Computed properties of BaCaAl2O5 (Cm)

This crystal was modelled from Ca2Al2O5 (Ima2) by replacing 50% of the Ca by Sr in an ordered pattern, then replacing Sr by Ba.

VASP relaxed the cell in PBEsol, with PBE PAW potentials (O, Al, Ca_sv, Ba_sv_GW), a 520 eV cutoff, Gaussian smearing of 0.02 eV. That geometry also served for the hybrid HSE06 (VASP). A copy was also relaxed with the machine-learned potential MACE-MPA-0.

Computing times, on virtual CPUs of a shared AMD EPYC server
Method | k-points | One run
PBEsol (VASP) | 4×4×4 | 5.2 min on 2 CPUs
r2SCAN (VASP) | 4×4×4 | 9.7 min on 2 CPUs
HSE06 (VASP) | 2×2×2 | 5.1 min on 8 CPUs
sX-LDA (VASP) | 2×2×2 | 10 min on 8 CPUs
MACE-MPA-0 | n/a | under 1 s on 1 CPU
One run is the wall time to compute the 18-atom cell from scratch, at fixed geometry with those k-points, plus any analysis of its bands, orbitals and charges, which differs between methods.

An atom moved by 0.9 Å as the cell relaxed, so its bonds may not be those that it was built with. A machine-learned potential finds that this structure, once disturbed, distorts and gains at least 32 meV per atom. The relaxed crystal lies within 0.1 Å of the higher symmetry Imm2. In a test of crystals so near a higher symmetry, about one in twenty had stopped over 1 meV per atom short of its minimum. Optical values are for the mean permittivity over polarisations, from direct transitions, broadened by 0.1 eV or more, and lack excitons, local fields and phonons. They have a k-mesh of their own (6×6×6), which can leave them a few per cent off. For HSE06 they come from the transitions of PBEsol, all moved by the difference between the direct gaps, which can jump by a few tenths of an eV where that gap changes its k-point or its bands. The onset of absorption is not the band gap. In tests on known crystals, it was typically 23% too low in PBEsol and 8% too low in r2SCAN, but 9% too high with the hybrid HSE06.

The crystal is monoclinic (Cm). Its primitive cell in fractional coordinates:
a, b, c = 5.516, 5.582, 8.229 Å; α, β, γ = 70.17°, 70.41°, 89.98°
O 0.5252 0.9765 0.5
O 0.9967 0.9799 0.5
O 0.274 0.7577 0.9789
O 0.2444 0.2367 0.0211
O 0.7529 0.2366 0.0211
O 0.7656 0.7579 0.9789
O 0.6516 0.2271 0.7146
O 0.373 0.8161 0.2718
O 0.8662 0.4417 0.2854
O 0.1448 0.5879 0.7282
Al 0.507 0.9983 0.0043
Al 0.0113 0.5026 0.9957
Al 0.2598 0.8068 0.5
Al 0.7595 0.1855 0.5
Ba 0.1316 0.125 0.7554
Ba 0.3871 0.3804 0.2446
Ca 0.9018 0.8842 0.2149
Ca 0.6167 0.5991 0.7851

Property | Method and value
Band gap (eV) | PBEsol gives 2.92, HSE06 gives 4.49
Formation energy (eV/atom) | PBEsol gives −2.999, MACE-MPA-0 gives −2.990
Volume per atom (Å³) | PBEsol gives 12.37, MACE-MPA-0 gives 13.06
Onset of strong absorption (10 per μm), in eV | PBEsol gives 4.25, HSE06 gives 5.50

In PBEsol the gap is direct; the valence edge is mainly O p.